Crystal record: Co2OTe (P21/m)

The starting structure is that of MnO (Fm-3m), with half of the O replaced by Te and Mn replaced by Co in one ordered arrangement.

The geometry is from PBE (VASP, 520 eV cutoff) under symmetry constraints. Single-point runs followed with PBE+U (GPAW; U = 3.3 eV on Co 3d, U = 6.2 eV on Ni 3d) and LAK (VASP).

Computing times, on virtual CPUs of a shared server
Method | k-points | One run
PBE (VASP) | 11×7×7 | not given
PBE+U (GPAW) | 11×7×7 | 8.6 min on 8 CPUs
LAK (VASP) | 11×7×7 | not given
One run is the wall time to compute the 8-atom cell from scratch, at fixed geometry with those k-points, plus any analysis of its bands, orbitals and charges, which differs between methods.

To within 0.02 Å, the relaxed crystal has the higher symmetry C2/m. A machine-learned potential finds that this structure, once disturbed, distorts and gains at least 87 meV per atom. In a test of crystals so near a higher symmetry, about one in twenty had stopped over 1 meV per atom short of its minimum. The density of states is a broadened average over interpolated bands, and can be 20% or more from the value at the Fermi level itself. Bulk Co2OTe was computed with one antiparallel order, which can lower its symmetry. At its relaxed geometry under PBE, the parallel order ends about 105 meV per magnetic atom higher, and no other order was tried.

The crystal is monoclinic (P21/m). Its primitive cell in extended XYZ format, in Å:
8
Lattice="-1.7063 -2.9554 0 1.5981 -0.9227 -5.4002 5.2022 -3.0035 0.1459" pbc="T T T"
O 5.202 -3.004 0.145
O 3.346 -3.902 -5.326
Co 1.61 -0.93 -0.832
Co 5.194 -2.999 -4.42
Co 3.355 -3.907 -0.761
Co 1.736 -2.972 -4.495
Te -0.054 -1.939 -2.699
Te 3.4 -1.963 -2.629

Property | Method and value
Formation energy (eV/atom) | PBE gives −0.025
Volume per atom (Å³) | PBE gives 13.95
Density of states at E_F (states/eV per atom) | PBE gives 0.98, PBE+U gives 0.39, LAK gives 0.47

It has no band gap in PBE, and the states at the Fermi level are mainly Co d.

The machine-learned potential SevenNet-0 relaxes the crystal into a higher symmetry, or very nearly so.